Relaxed structures: Zn3S2Se

One point defect at a time was put into Zn3S2Se: Zn vacancy (next to 4 S); S interstitial; Se interstitial. The perfect cell has 24 atoms. Its lattice was held, and the atoms relaxed.

A neutral Zn vacancy (next to 4 S) in Zn3S2Se (P3m1), 24-atom cell, spin-polarized, relaxed in r2SCAN (VASP):
{"group": "P3m1", "cell": {"a": 7.748, "c": 9.497}, "sites": [["S", "1a", 0, 0, 0.5768], ["S", "1c", "2/3", "1/3", 0.257], ["S", "3d", 0.1661, 0.3323, 0.2574], ["S", "3d", 0.5004, 0.0008, 0.5788], ["Se", "1b", "1/3", "2/3", 0.9148], ["Se", "3d", 0.3327, 0.1663, 0.9146], ["Zn", "1b", "1/3", "2/3", 0.6533], ["Zn", "1c", "2/3", "1/3", 0.0143], ["Zn", "3d", 0.0071, 0.5036, 0.3292], ["Zn", "3d", 0.1664, 0.3328, 0.0197], ["Zn", "3d", 0.3263, 0.1631, 0.6505]]}

A neutral S interstitial in Zn3S2Se (P3m1), 24-atom cell, relaxed in r2SCAN (VASP):
25
Lattice="7.7484 0 0 -3.8742 6.7103 0 0 0 9.4969" pbc="T T T"
Zn 7.661 0.05 0.078
S 3.786 2.288 0.226
Zn 1.821 3.422 0.266
Zn -1.901 3.466 0.273
Zn -0.078 6.624 0.273
S 7.645 0.06 2.359
S 1.82 3.423 2.591
S -1.96 3.464 2.591
S -0.105 6.676 2.591
Zn 1.803 1.137 3.135
Zn 5.723 1.169 3.071
Zn 3.791 4.581 3.135
Zn -0.066 4.512 3.392
S 1.674 1.135 5.447
S 5.753 1.152 5.357
S 3.728 4.693 5.447
S -0.112 4.538 5.681
Zn 3.44 2.487 5.836
Zn -0.195 2.291 6.287
Zn -2.044 5.654 6.301
Zn 1.792 5.734 6.287
Se 4.608 1.813 7.686
Se -2.015 5.637 8.739
Se -0.017 2.299 8.758
Se 1.875 5.575 8.758

A neutral S interstitial in Zn3S2Se (P3m1), 24-atom cell, relaxed in PBEsol (VASP):
25
Lattice="7.7084 0 0 -3.8542 6.6756 0 0 0 9.4502" pbc="T T T"
Zn 7.624 0.049 0.076
S 3.773 2.272 0.248
Zn -1.894 3.445 0.27
Zn 1.815 3.402 0.259
Zn -0.076 6.594 0.27
S 7.6 0.062 2.349
S -1.949 3.449 2.58
S 1.81 3.405 2.576
S -0.108 6.639 2.58
Zn 5.684 1.169 3.048
Zn 1.794 1.133 3.117
Zn 3.77 4.556 3.117
Zn -0.064 4.487 3.386
S 5.714 1.152 5.335
S 1.661 1.127 5.419
S 3.708 4.673 5.419
S -0.111 4.514 5.66
Zn 3.423 2.474 5.808
Zn -0.195 2.278 6.256
Zn -2.034 5.625 6.269
Zn 1.784 5.706 6.256
Se 4.612 1.788 7.644
Se -0.022 2.288 8.709
Se -2.003 5.607 8.693
Se 1.862 5.551 8.709

A neutral Se interstitial in Zn3S2Se (P3m1), 24-atom cell, relaxed in r2SCAN (VASP):
25
Lattice="7.7484 0 0 -3.8742 6.7103 0 0 0 9.4969" pbc="T T T"
Zn 0.006 6.707 0.025
Se -0.014 2.245 0.191
Zn 2.11 3.443 0.267
Zn 5.687 3.427 0.262
Zn 3.885 6.517 0.267
S 3.853 0.012 2.3
S 2.004 3.431 2.578
S 5.76 3.385 2.579
S 3.842 6.614 2.578
Zn 1.927 1.124 3.001
Zn 5.748 1.086 3.101
Zn -0.004 4.544 3.101
Zn 3.883 4.468 3.408
S 2 1.082 5.272
S 5.615 1.08 5.406
S -0.065 4.663 5.406
S 3.847 4.489 5.68
Zn -0.434 2.487 5.816
Zn 3.746 2.236 6.24
Zn -2 5.704 6.24
Zn 1.915 5.605 6.274
Se 0.849 1.746 7.544
Se 3.925 2.245 8.711
Se -1.919 5.544 8.711
Se 1.948 5.586 8.7

A neutral Se interstitial in Zn3S2Se (P3m1), 24-atom cell, relaxed in PBEsol (VASP):
25
Lattice="7.7084 0 0 -3.8542 6.6756 0 0 0 9.4502" pbc="T T T"
Zn 3.852 0.001 0.048
Se -0.019 2.236 0.25
Zn 5.649 3.414 0.243
Zn 2.095 3.438 0.252
Zn 3.852 6.48 0.252
S 3.833 0.012 2.308
S 2.006 3.415 2.561
S 5.735 3.365 2.559
S 3.827 6.569 2.561
Zn 1.91 1.122 2.978
Zn 5.732 1.082 3.078
Zn 0.002 4.508 3.078
Zn 3.877 4.437 3.401
S 1.958 1.095 5.254
S 5.589 1.084 5.376
S -0.071 4.631 5.376
S 3.82 4.47 5.662
Zn -0.367 2.437 5.766
Zn 3.726 2.227 6.205
Zn 1.89 5.585 6.222
Zn -1.993 5.673 6.205
Se 0.861 1.728 7.552
Se 1.92 5.567 8.642
Se 3.895 2.231 8.66
Se -1.912 5.525 8.66
